Crystal record: AuCo2InSn4 (P-3m1)

This crystal was built from AuCu2InSn4 (P-3m1; itself made from AuSn by substitution) by replacing Cu by Co.

How was it computed?
The geometry is from r2SCAN (500 eV cutoff) under symmetry constraints. Values from the hybrid HSE06 and PBEsol follow a separate relaxation.

Computing times, on virtual CPUs of a shared AMD EPYC server
Method | k-points | One run
r2SCAN | 11×11×4 | 71 s on 1 CPU
PBEsol | 11×11×4 | 43 s on 1 CPU
r2SCAN (second run) | 11×11×4 | 42 s on 1 CPU
HSE06 | 9×9×3 | 41 s on 6 CPUs
PBEsol+DMFT (w2dynamics) | 10×10×4 | not given
One run is the wall time to compute the 8-atom cell from scratch, at fixed geometry with those k-points, plus any analysis of its bands, orbitals and charges, which differs between methods. DMFT's k-points and times are for primitive cells, which can have fewer atoms, and one run covers its bands and all the iterations of its loop.

The properties listed below are for a state with no moment on Co. HSE06 tends to make a metal's bands too wide and its moments too large, so a GGA is often nearer to measurement. The density of states is a broadened average over interpolated bands, and can be 20% or more from the value at the Fermi level itself.

Where are the atoms?
data_AuCo2InSn4
_symmetry_space_group_name_H-M 'P-3m1'
_symmetry_Int_Tables_number 164
_cell_length_a 4.206
_cell_length_b 4.206
_cell_length_c 10.608
_cell_angle_alpha 90
_cell_angle_beta 90
_cell_angle_gamma 120
loop_
_atom_site_label
_atom_site_fract_x
_atom_site_fract_y
_atom_site_fract_z
Co1 0 0 0.2517
In1 0 0 0.5
Sn1 0.6667 0.3333 0.1438
Sn2 0.3333 0.6667 0.3291
Au1 0 0 0

What does the calculation predict?
Property | Method and value
Formation energy (eV/atom) | r2SCAN gives 0.014, HSE06 gives 0.087, PBEsol gives −0.115
Volume per atom (Å³) | r2SCAN gives 20.31, HSE06 gives 20.12, PBEsol gives 19.94
Bulk modulus (GPa) | PBEsol gives 99
Density of states at E_F (states/eV per atom) | r2SCAN gives 0.54, HSE06 gives 0.38, PBEsol gives 0.57
Shear modulus (GPa) | PBEsol gives 43
Debye temperature from elasticity (K) | PBEsol gives 262

It has no band gap in r2SCAN, and the states at the Fermi level are mainly Co d and Sn p. It has none in HSE06 either. Dynamical mean-field theory (PBEsol+DMFT in w2dynamics; U = 7.3 eV and J = 0.88 eV on Co d) describes the paramagnet at 600 K. Such results depend on U and J. The paramagnet is a Fermi liquid. It has a mass enhancement of 1.3 and no large unscreened d moment.

What is known of its stability?
At 0 K, PBEsol finds no imaginary vibration at the zone centre.